Relaxed structures: WSnS2Se2

The amount of Te in a sheet of WSnS2Se2 was varied, by putting it in place of one Se atom (2-fold site) in cells of 36, 24 and 12 atoms. In each cell the atoms and the in-plane lattice relaxed.

A sheet of WSnS2Se2, relaxed in r2SCAN:
6
Lattice="6.5111 0 0 0 3.3952 0 0 0 16.37" pbc="T T F"
Se 2.37 0 6.65
Se 5.183 1.698 6.587
Sn 0.046 0 8.304
W 3.32 1.698 8.314
S 2.377 0 9.782
S 5.156 1.698 9.803

A sheet of WSnS2Se2, relaxed in PBEsol:
6
Lattice="6.4936 0 0 0 3.3295 0 0 0 16.37" pbc="T T F"
Se 5.128 1.665 6.571
Se 2.372 0 6.65
Sn 0.089 0 8.299
W 3.313 1.665 8.328
S 2.362 0 9.795
S 5.139 1.665 9.796

A sheet of WSnS2Se2, relaxed in r2SCAN+SOC:
6
Lattice="6.5083 0 0 0 3.395 0 0 0 16.37" pbc="T T F"
Se 2.366 0 6.648
Se 5.183 1.697 6.587
Sn 0.048 0 8.312
W 3.318 1.697 8.308
S 2.378 0 9.779
S 5.151 1.697 9.805

A sheet of WSnS2Se2, relaxed in HSE06:
6
Lattice="6.4637 0 0 0 3.3661 0 0 0 16.37" pbc="T T F"
Se 2.349 0 6.641
Se 5.162 1.683 6.601
Sn 0.051 0 8.335
W 3.291 1.683 8.291
S 2.355 0 9.769
S 5.11 1.683 9.801

Te substituting for Se (2-fold site) in a sheet of WSnS2Se2, 8.33% Te, relaxed in r2SCAN:
36
Lattice="6.517 -10.2568 0 6.517 10.2568 0 0 0 16.37" pbc="T T F"
Te 2.415 0 6.391
Se 11.663 -1.734 6.549
Se 11.663 1.734 6.549
Se 5.196 -5.13 6.619
Se 5.235 -1.734 6.632
Se 5.235 1.734 6.632
Se 5.196 5.13 6.619
Se 2.39 -3.453 6.656
Se 8.88 -3.421 6.669
Se 8.87 0 6.666
Se 8.88 3.421 6.669
Se 2.39 3.453 6.656
Sn 13.016 0 8.181
Sn 6.55 -6.843 8.299
W 3.326 -5.147 8.327
W 3.342 -1.757 8.322
W 9.832 -1.708 8.311
W 9.832 1.708 8.311
W 3.342 1.757 8.322
W 3.326 5.147 8.327
Sn 6.55 6.843 8.299
Sn 6.564 -3.434 8.368
Sn 6.554 0 8.364
Sn 6.564 3.434 8.368
S 2.357 0 9.676
S 5.157 -5.15 9.833
S 2.37 -3.44 9.783
S 8.908 -3.398 9.8
S 5.145 -1.722 9.846
S 11.695 -1.69 9.767
S 8.914 0 9.792
S 5.145 1.722 9.846
S 11.695 1.69 9.767
S 2.37 3.44 9.783
S 8.908 3.398 9.8
S 5.157 5.15 9.833

Te substituting for Se (2-fold site) in a sheet of WSnS2Se2, 8.33% Te, relaxed in PBEsol:
36
Lattice="6.5468 -9.9738 0 6.5468 9.9738 0 0 0 16.37" pbc="T T F"
Te 2.432 0 6.406
Se 11.682 -1.701 6.548
Se 11.682 1.701 6.548
Se 5.163 -4.964 6.592
Se 5.185 -1.686 6.585
Se 5.185 1.686 6.585
Se 5.163 4.964 6.592
Se 2.397 -3.352 6.665
Se 8.937 -3.33 6.672
Se 8.941 0 6.659
Se 8.937 3.33 6.672
Se 2.397 3.352 6.665
Sn 0.027 0 8.209
Sn 6.632 -6.648 8.298
Sn 6.66 -3.332 8.339
W 9.889 -1.663 8.337
Sn 6.649 0 8.305
W 9.889 1.663 8.337
Sn 6.66 3.332 8.339
Sn 6.632 6.648 8.298
W 3.347 -4.996 8.355
W 3.361 -1.704 8.351
W 3.361 1.704 8.351
W 3.347 4.996 8.355
S 2.337 0 9.704
S 5.177 -4.994 9.816
S 2.363 -3.339 9.808
S 8.941 -3.31 9.818
S 5.167 -1.667 9.813
S 11.74 -1.651 9.778
S 8.945 0 9.802
S 5.167 1.667 9.813
S 11.74 1.651 9.778
S 2.363 3.339 9.808
S 8.941 3.31 9.818
S 5.177 4.994 9.816

Te substituting for Se (2-fold site) in a sheet of WSnS2Se2, 8.33% Te, relaxed in HSE06:
36
Lattice="6.4728 -10.171 0 6.4728 10.171 0 0 0 16.37" pbc="T T F"
Te 2.417 0 6.381
Se 11.588 -1.728 6.541
Se 11.588 1.728 6.541
Se 5.174 -5.084 6.635
Se 2.371 -3.422 6.65
Se 2.371 3.422 6.65
Se 5.174 5.084 6.635
Se 8.82 -3.396 6.656
Se 5.222 -1.717 6.667
Se 8.795 0 6.664
Se 5.222 1.717 6.667
Se 8.82 3.396 6.656
Sn 12.933 0 8.154
Sn 6.511 -6.786 8.321
W 3.299 -5.103 8.307
W 3.316 -1.742 8.307
W 9.762 -1.693 8.282
W 3.316 1.742 8.307
W 9.762 1.693 8.282
W 3.299 5.103 8.307
Sn 6.511 6.786 8.321
Sn 6.522 -3.405 8.408
Sn 6.507 0 8.437
Sn 6.522 3.405 8.408
S 11.612 -1.671 9.745
S 2.331 0 9.661
S 11.612 1.671 9.745
S 5.113 -5.111 9.834
S 2.352 -3.413 9.775
S 8.841 -3.367 9.784
S 8.866 0 9.787
S 2.352 3.413 9.775
S 8.841 3.367 9.784
S 5.113 5.111 9.834
S 5.094 -1.713 9.865
S 5.094 1.713 9.865

Te substituting for Se (2-fold site) in a sheet of WSnS2Se2, 12.5% Te, relaxed in r2SCAN:
24
Lattice="-6.5624 6.8364 0 -6.5624 -6.8364 0 0 0 16.37" pbc="T T F"
Te -10.72 0 6.415
Se -7.94 -5.117 6.599
Se -7.884 -1.725 6.6
Se -7.884 1.725 6.6
Se -7.94 5.117 6.599
Se -4.161 -3.389 6.675
Se -4.166 0 6.686
Se -4.161 3.389 6.675
Sn -6.523 -3.43 8.307
W -9.753 -1.749 8.33
Sn -6.529 0 8.303
Sn -0.008 0 8.256
W -9.753 1.749 8.33
Sn -6.523 3.43 8.307
W -3.214 -1.702 8.353
W -3.214 1.702 8.353
S -10.729 0 9.701
S -7.927 -5.14 9.814
S -4.159 -3.41 9.801
S -7.929 -1.717 9.813
S -4.164 0 9.809
S -7.929 1.717 9.813
S -4.159 3.41 9.801
S -7.927 5.14 9.814

Te substituting for Se (2-fold site) in a sheet of WSnS2Se2, 12.5% Te, relaxed in PBEsol:
24
Lattice="-6.5272 6.7008 0 -6.5272 -6.7008 0 0 0 16.37" pbc="T T F"
Te -10.652 0 6.432
Se -7.916 -5.024 6.596
Se -7.894 -1.707 6.57
Se -7.894 1.707 6.57
Se -7.916 5.024 6.596
Se -4.132 -3.318 6.672
Se -4.121 0 6.667
Se -4.132 3.318 6.672
Sn -6.456 0 8.249
Sn -6.441 -3.359 8.305
W -9.702 -1.719 8.349
Sn -13.024 0 8.307
W -9.702 1.719 8.349
Sn -6.441 3.359 8.305
W -3.193 -1.664 8.361
W -3.193 1.664 8.361
S -10.692 0 9.73
S -7.883 -5.028 9.824
S -4.159 -3.338 9.811
S -7.883 -1.676 9.795
S -4.165 0 9.804
S -7.883 1.676 9.795
S -4.159 3.338 9.811
S -7.883 5.028 9.824

Te substituting for Se (2-fold site) in a sheet of WSnS2Se2, 12.5% Te, relaxed in HSE06:
24
Lattice="-6.5114 6.7763 0 -6.5114 -6.7763 0 0 0 16.37" pbc="T T F"
Te -10.637 0 6.405
Se -7.855 -5.07 6.617
Se -7.802 -1.71 6.616
Se -7.802 1.71 6.616
Se -7.855 5.07 6.617
Se -4.129 -3.36 6.657
Se -4.131 0 6.672
Se -4.129 3.36 6.657
Sn -6.469 -3.396 8.347
W -9.683 -1.734 8.298
W -3.192 -1.69 8.323
Sn -6.475 0 8.35
Sn -0.002 0 8.304
W -9.683 1.734 8.298
W -3.192 1.69 8.323
Sn -6.469 3.396 8.347
S -10.653 0 9.69
S -7.877 -5.091 9.818
S -4.137 -3.382 9.782
S -7.883 -1.704 9.816
S -4.136 0 9.791
S -7.883 1.704 9.816
S -4.137 3.382 9.782
S -7.877 5.091 9.818

Te substituting for Se (2-fold site) in a sheet of WSnS2Se2, 25% Te, relaxed in r2SCAN:
12
Lattice="0 -6.8671 0 6.6014 3.4336 0 0 0 16.37" pbc="T T F"
Te 2.419 0 6.445
Se 5.241 -1.722 6.613
Se 5.241 1.722 6.613
Se 2.426 -3.434 6.688
Sn 0.033 -3.434 8.314
Sn 0.009 0 8.299
W 3.391 -1.746 8.357
W 3.391 1.746 8.357
S 2.41 0 9.731
S 2.41 -3.434 9.805
S 5.222 -1.722 9.828
S 5.222 1.722 9.828

Te substituting for Se (2-fold site) in a sheet of WSnS2Se2, 25% Te, relaxed in PBEsol:
12
Lattice="0 -6.7456 0 6.5647 3.3728 0 0 0 16.37" pbc="T T F"
Te 2.436 0 6.447
Se 5.179 -1.691 6.6
Se 5.179 1.691 6.6
Se 2.423 -3.373 6.69
Sn 0.064 -3.373 8.293
Sn 0.03 0 8.29
W 3.374 -1.714 8.377
W 3.374 1.714 8.377
S 2.369 0 9.74
S 2.377 -3.373 9.817
S 5.201 -1.689 9.824
S 5.201 1.689 9.824

Te substituting for Se (2-fold site) in a sheet of WSnS2Se2, 25% Te, relaxed in r2SCAN+SOC:
12
Lattice="0 -6.8735 0 6.5925 3.4367 0 0 0 16.37" pbc="T T F"
Te 2.414 0 6.436
Se 5.245 -1.724 6.617
Se 5.245 1.724 6.617
Se 2.419 -3.437 6.682
Sn 0.033 -3.437 8.33
W 3.386 -1.749 8.346
Sn 0.005 0 8.318
W 3.386 1.749 8.346
S 2.407 0 9.722
S 2.408 -3.437 9.798
S 5.209 -1.723 9.834
S 5.209 1.723 9.834

Te substituting for Se (2-fold site) in a sheet of WSnS2Se2, 25% Te, relaxed in HSE06:
12
Lattice="0 -6.8063 0 6.5618 3.4032 0 0 0 16.37" pbc="T T F"
Te 2.408 0 6.441
Se 5.221 -1.708 6.625
Se 5.221 1.708 6.625
Se 2.412 -3.403 6.679
Sn 0.037 -3.403 8.341
W 3.368 -1.732 8.337
Sn 0.017 0 8.326
W 3.368 1.732 8.337
S 2.39 0 9.722
S 2.39 -3.403 9.792
S 5.179 -1.707 9.826
S 5.179 1.707 9.826
